Relaxed structures: TbNi2B2C

Films of TbNi2B2C with (100) faces were cut to different thicknesses. Each has the bulk's composition, and bare surfaces. The in-plane lattice was held at the bulk's, and all atoms relaxed.

TbNi2B2C (I4/mmm), spin-polarized, relaxed in PBEsol:
{"group": "I4/mmm", "cell": {"a": 3.489, "c": 10.328}, "sites": [["B", "4e", 0, 0, 0.3555], ["C", "2b", 0, 0, 0.5], ["Ni", "4d", 0, 0.5, 0.25], ["Tb", "2a", 0, 0, 0]]}

The (100) surface of TbNi2B2C (I4/mmm), 3.5 Å film, spin-polarized, relaxed in PBEsol:
12
Lattice="10.3278 0 0 0 3.4895 0 0 0 14.7447" pbc="T T F"
C 0 1.745 6.426
Ni 2.468 0 6.591
Ni 7.86 0 6.591
B 1.463 1.745 6.563
B 8.865 1.745 6.563
Tb 5.164 1.745 6.764
Tb 0 0 7.98
B 3.701 0 8.182
B 6.627 0 8.182
Ni 2.696 1.745 8.154
Ni 7.632 1.745 8.154
C 5.164 0 8.319

The (100) surface of TbNi2B2C (I4/mmm), 5.2 Å film, spin-polarized, relaxed in PBEsol:
18
Lattice="10.3278 0 0 0 3.4895 0 0 0 16.4895" pbc="T T F"
C 0 1.745 6.417
Ni 2.471 0 6.598
Ni 7.857 0 6.598
B 1.44 1.745 6.593
Tb 5.164 1.745 6.584
B 8.888 1.745 6.593
Tb 0 0 8.245
B 3.652 0 8.245
C 5.164 0 8.245
B 6.676 0 8.245
Ni 2.609 1.745 8.245
Ni 7.719 1.745 8.245
Ni 2.471 0 9.892
Ni 7.857 0 9.892
B 1.44 1.745 9.896
Tb 5.164 1.745 9.905
B 8.888 1.745 9.896
C 0 1.745 10.073

The (100) surface of TbNi2B2C (I4/mmm), 7.0 Å film, spin-polarized, relaxed in PBEsol:
24
Lattice="10.3278 0 0 0 3.4895 0 0 0 18.2342" pbc="T T F"
C 0 1.745 6.409
Ni 2.464 0 6.602
Ni 7.864 0 6.602
B 1.447 1.745 6.574
Tb 5.164 1.745 6.632
B 8.881 1.745 6.574
Tb 0 0 8.168
B 3.658 0 8.233
C 5.164 0 8.226
B 6.67 0 8.233
Ni 2.585 1.745 8.256
Ni 7.743 1.745 8.256
Ni 2.579 0 9.978
Ni 7.748 0 9.978
C 0 1.745 10.008
B 1.506 1.745 10.001
B 8.822 1.745 10.001
Tb 5.164 1.745 10.066
Tb 0 0 11.602
Ni 2.7 1.745 11.632
Ni 7.628 1.745 11.632
B 3.717 0 11.66
B 6.611 0 11.66
C 5.164 0 11.825
